Tetragonal Mo2PtRh from first principles

Mo2PtRh was modelled from Mo2IrRh (I4/mmm) by replacing Ir by Pt.

r2SCAN: meta-GGA DFT, gave the structure
HSE06: hybrid DFT, relaxed for itself

Computing times, on virtual CPUs of a shared AMD EPYC server
Method | k-points | One run
r2SCAN | 14×14×14 | 43 s on 1 CPU
r2SCAN+rVV10 | 14×14×14 | 27 s on 1 CPU
HSE06 | 11×11×11 | 28 s on 8 CPUs
One run is the wall time to compute the 4-atom cell from scratch, at fixed geometry with those k-points, plus any analysis of its bands, orbitals and charges, which differs between methods.

The plasma energy is the unscreened one, from the bands' slopes on the Fermi surface, which was sampled on a fine grid of its own, and not on the k-mesh. It is not the plasmon's energy, which is shifted by transitions between bands. Among metals that have been measured, Drude fits to optical data mostly come within 10% of such values for simple and noble metals. They are up to about 40% lower for transition metals and their compounds, and lower still for strongly correlated ones. The mean over directions is a root mean square. Spin-orbit coupling can matter with Pt: in tests on metals with 5d elements, it lowered the plasma energy by 5% typically and 17% at most. The resistivity is only the part that phonons cause in a perfect, ordered crystal, by the Boltzmann equation with harmonic phonons and no thermal expansion. In tests, half of 74 compounds measured 1.1 to 2 times r2SCAN's value, or 1.2 to 2.1 times PBEsol's, in part from their defects. A quarter measured more, carbides often several times as much, and a few about a third less than was computed. Spin-orbit coupling is left out, and can matter with Pt: in tests with Ta, W, Re, Ir and Pt, leaving it out put the resistivity 4 to 36% low. The mean over directions is the inverse of the mean conductivity, and is near a polycrystal's value. HSE06 tends to make a metal's bands too wide and its moments too large, so a GGA is often nearer to measurement.

Property | Method and value
Formation energy (eV/atom) | r2SCAN gives −0.261, HSE06 gives −0.291
Volume per atom (Å³) | r2SCAN gives 14.80, HSE06 gives 14.56
Resistivity from phonons at 300 K (mean over directions), in μΩ cm | r2SCAN gives 15.7
Drude plasma energy (mean over directions), in eV | r2SCAN gives 6.84

It has no band gap in r2SCAN, and the states at the Fermi level are mainly Mo d. It has none in HSE06 either.

At 0 K, r2SCAN finds no imaginary vibration in a supercell of 500 atoms.

data_Mo2PtRh
_symmetry_space_group_name_H-M 'I4/mmm'
_symmetry_Int_Tables_number 139
_cell_length_a 3.836
_cell_length_b 3.836
_cell_length_c 8.048
_cell_angle_alpha 90
_cell_angle_beta 90
_cell_angle_gamma 90
loop_
_atom_site_label
_atom_site_fract_x
_atom_site_fract_y
_atom_site_fract_z
Mo1 0 0.5 0.25
Rh1 0 0 0
Pt1 0 0 0.5